Relaxed structures: AlAsO4

One point defect at a time was put into AlAsO4: O vacancy; As-on-Al antisite; O interstitial. The perfect cell has 30 atoms. Its lattice was held, and the atoms relaxed.

AlAsO4 (I-4), relaxed in PBEsol (VASP):
{"group": "I-4", "cell": {"a": 5.122, "c": 7.566}, "sites": [["Al", "2a", 0, 0, 0], ["As", "2d", 0, 0.5, 0.75], ["O", "8g", 0.1302, 0.2577, 0.8748]]}

A neutral O vacancy in AlAsO4 (I-4), 30-atom cell, relaxed in PBEsol (VASP):
29
Lattice="0 0 7.566 -7.683 2.561 3.783 -2.561 -7.683 3.783" pbc="T T T"
O -1.111 -2.277 3.202
Al -2.594 -7.601 3.886
Al -2.639 -2.673 3.901
O -3.262 -6.184 4.642
O -3.212 -1.351 4.872
O -7.2 1.38 5.005
As -2.636 -4.767 5.418
As -2.531 -0.024 5.707
As -7.657 -0.058 5.765
O -6.408 -5.736 6.495
O -6.303 -0.736 6.526
O -1.268 -0.654 6.641
O -8.912 -4.523 6.683
O -3.79 -4.408 6.651
O -3.751 0.661 6.665
Al -5.105 -5.139 7.514
Al -5.073 -0.047 7.58
O -4.504 -6.53 8.427
O -4.414 -1.389 8.51
O -5.814 1.235 8.529
O -5.793 -3.877 8.554
As -5.105 -2.62 9.456
O -8.943 -2.841 10.033
O -3.849 -3.296 10.393
O -6.272 -1.902 10.45
Al -7.744 -2.493 11.232
O -7.243 -3.899 12.161
O -8.332 -1.181 12.262
As -7.739 -5.141 13.197

A neutral As-on-Al antisite in AlAsO4 (I-4), 30-atom cell, relaxed in PBEsol (VASP):
{"group": "C2", "cell": {"a": 16.197, "b": 7.566, "c": 11.453, "beta": 135.0}, "sites": [["Al", "4c", 0.0949, 0.5046, 0.4002], ["Al", "4c", 0.2187, 0.9927, 0.8092], ["As", "2a", 0, 0.0583, 0], ["As", "2b", 0, 0.7668, 0.5], ["As", "4c", 0.106, 0.2324, 0.8839], ["As", "4c", 0.1878, 0.7624, 0.2971], ["O", "4c", 0.0162, 0.0666, 0.8394], ["O", "4c", 0.0315, 0.3743, 0.721], ["O", "4c", 0.0797, 0.8925, 0.6727], ["O", "4c", 0.0855, 0.6468, 0.269], ["O", "4c", 0.0989, 0.6383, 0.5287], ["O", "4c", 0.1211, 0.895, 0.1269], ["O", "4c", 0.162, 0.3458, 0.0571], ["O", "4c", 0.2222, 0.1475, 0.9274], ["O", "4c", 0.2256, 0.1151, 0.6859], ["O", "4c", 0.2275, 0.385, 0.5272]]}

A neutral O interstitial in AlAsO4 (I-4), 30-atom cell, relaxed in PBEsol (VASP):
31
Lattice="0 0 7.566 -7.683 2.561 3.783 -2.561 -7.683 3.783" pbc="T T T"
O -1.306 -1.96 2.91
Al -2.618 -2.795 3.732
Al -7.718 2.447 3.848
O -1.877 0.577 4.417
O -1.887 -4.173 4.528
O -7.003 1.174 4.825
O -3.29 -6.558 4.867
O -3.297 -1.689 4.926
As -2.592 -5.232 5.654
As -2.606 -0.371 5.716
As -7.709 -0.04 5.776
O -3.841 -4.404 6.444
O -3.807 0.524 6.496
O -6.444 -5.716 6.732
O -8.998 -4.532 6.666
O -1.365 -0.867 6.753
O -6.478 -0.678 6.754
Al -5.108 -4.906 7.564
Al -5.108 0.044 7.586
O -5.856 -3.496 8.305
O -5.711 1.416 8.478
O -4.428 -1.143 8.684
O -4.288 -5.786 8.883
As -5.179 -2.454 9.456
O -3.975 -3.295 10.309
O -9.049 -3.231 10.47
O -6.414 -1.868 10.459
Al -7.728 -2.552 11.406
O -7.031 -3.804 12.418
O -8.391 -1.259 12.383
As -7.679 -5.084 13.319
